Relaxed structures: ZrPdIn2

Films of ZrPdIn2 with (001) faces were cut to different thicknesses. Each has the bulk's composition, and bare surfaces. Indices refer to the conventional cell of the ordered crystal (Cmcm). The in-plane lattice was held at the bulk's, and all atoms relaxed.

ZrPdIn2 (Cmcm), relaxed in r2SCAN+SOC:
{"group": "Cmcm", "cell": {"a": 4.428, "b": 10.473, "c": 6.992}, "sites": [["In", "8f", 0, 0.3674, 0.5422], ["Pd", "4c", 0, 0.2012, 0.25], ["Zr", "4c", 0, 0.073, 0.75]]}

The (001) surface of ZrPdIn2 (Cmcm), 3.5 Å film, relaxed in r2SCAN:
4
Lattice="4.4321 0 0 -2.2161 5.2393 0 0 0 15.8832" pbc="T T F"
In 2.216 1.274 6.513
Pd 0 2.596 7.942
Zr 2.216 4.195 7.942
In 2.216 1.274 9.37

The (001) surface of ZrPdIn2 (Cmcm), 3.5 Å film, relaxed in PBEsol:
4
Lattice="4.4005 0 0 -2.2003 5.1922 0 0 0 15.8832" pbc="T T F"
In 2.2 1.251 6.52
Pd 0 2.56 7.942
Zr 2.2 4.193 7.942
In 2.2 1.251 9.363

The (001) surface of ZrPdIn2 (Cmcm), 3.5 Å film, relaxed in r2SCAN+SOC:
4
Lattice="4.4279 0 0 -2.214 5.2367 0 0 0 15.8832" pbc="T T F"
In 2.214 1.272 6.514
Pd 0 2.59 7.942
Zr 2.214 4.201 7.942
In 2.214 1.272 9.369

The (001) surface of ZrPdIn2 (Cmcm), 6.9 Å film, relaxed in r2SCAN:
8
Lattice="4.4321 0 0 -2.2161 5.2393 0 0 0 19.3503" pbc="T T F"
In 2.216 0.888 6.551
Pd 0 2.138 7.823
Zr 2.216 4.516 8.013
In 2.216 1.432 9.42
In 0 3.807 9.93
Zr 0 0.723 11.337
Pd 2.216 3.101 11.527
In 0 4.352 12.799

The (001) surface of ZrPdIn2 (Cmcm), 6.9 Å film, relaxed in PBEsol:
8
Lattice="4.4005 0 0 -2.2003 5.1922 0 0 0 19.3503" pbc="T T F"
In 2.2 0.847 6.559
Pd 0 2.134 7.837
Zr 2.2 4.458 8.047
In 2.2 1.414 9.398
In 0 3.778 9.952
Zr 0 0.735 11.303
Pd 2.2 3.058 11.514
In 0 4.345 12.792

The (001) surface of ZrPdIn2 (Cmcm), 6.9 Å film, relaxed in r2SCAN+SOC:
8
Lattice="4.4279 0 0 -2.214 5.2367 0 0 0 19.3503" pbc="T T F"
In 2.214 0.891 6.552
Pd 0 2.14 7.823
Zr 2.214 4.51 8.008
In 2.214 1.431 9.42
In 0 3.806 9.931
Zr 0 0.726 11.342
Pd 2.214 3.097 11.528
In 0 4.345 12.798

The (001) surface of ZrPdIn2 (Cmcm), 10.4 Å film, relaxed in r2SCAN+SOC:
12
Lattice="4.4279 0 0 -2.214 5.2367 0 0 0 22.8174" pbc="T T F"
In 2.214 0.892 6.516
Pd 0 2.204 7.835
Zr 2.214 4.568 8.028
In 2.214 1.519 9.354
In 0 3.932 9.937
Zr 0 0.837 11.409
Pd 2.214 3.215 11.409
In 0 3.932 12.881
In 2.214 1.519 13.464
Zr 2.214 4.568 14.789
Pd 0 2.204 14.983
In 2.214 0.892 16.302

The (001) surface of ZrPdIn2 (Cmcm), 13.9 Å film, relaxed in r2SCAN:
16
Lattice="4.4321 0 0 -2.2161 5.2393 0 0 0 26.2844" pbc="T T F"
In 2.216 0.821 6.509
Pd 0 2.106 7.84
Zr 2.216 4.472 7.992
In 2.216 1.424 9.358
In 0 3.84 9.917
Zr 0 0.749 11.424
Pd 2.216 3.136 11.407
In 0 3.847 12.842
In 2.216 1.393 13.443
Pd 0 2.103 14.877
Zr 2.216 4.49 14.86
In 2.216 1.4 16.367
In 0 3.815 16.926
Zr 0 0.767 18.292
Pd 2.216 3.133 18.445
In 0 4.419 19.775

The (001) surface of ZrPdIn2 (Cmcm), 13.9 Å film, relaxed in PBEsol:
16
Lattice="4.4005 0 0 -2.2003 5.1922 0 0 0 26.2844" pbc="T T F"
In 2.2 0.773 6.551
Pd 0 2.092 7.866
Zr 2.2 4.41 8.044
In 2.2 1.401 9.379
In 0 3.803 9.948
Zr 0 0.756 11.441
Pd 2.2 3.106 11.416
In 0 3.818 12.844
In 2.2 1.375 13.44
Zr 2.2 4.436 14.844
Pd 0 2.086 14.869
In 2.2 1.389 16.337
In 0 3.791 16.906
Zr 0 0.782 18.24
Pd 2.2 3.1 18.419
In 0 4.419 19.734

The (001) surface of ZrPdIn2 (Cmcm), 13.9 Å film, relaxed in r2SCAN+SOC:
16
Lattice="4.4279 0 0 -2.214 5.2367 0 0 0 26.2844" pbc="T T F"
In 2.214 0.824 6.508
Pd 0 2.11 7.834
Zr 2.214 4.47 7.988
In 2.214 1.424 9.356
In 0 3.839 9.917
Zr 0 0.75 11.423
Pd 2.214 3.133 11.406
In 0 3.846 12.841
In 2.214 1.391 13.443
Pd 0 2.104 14.878
Zr 2.214 4.486 14.861
In 2.214 1.398 16.368
In 0 3.813 16.929
Zr 0 0.767 18.296
Pd 2.214 3.127 18.45
In 0 4.412 19.777
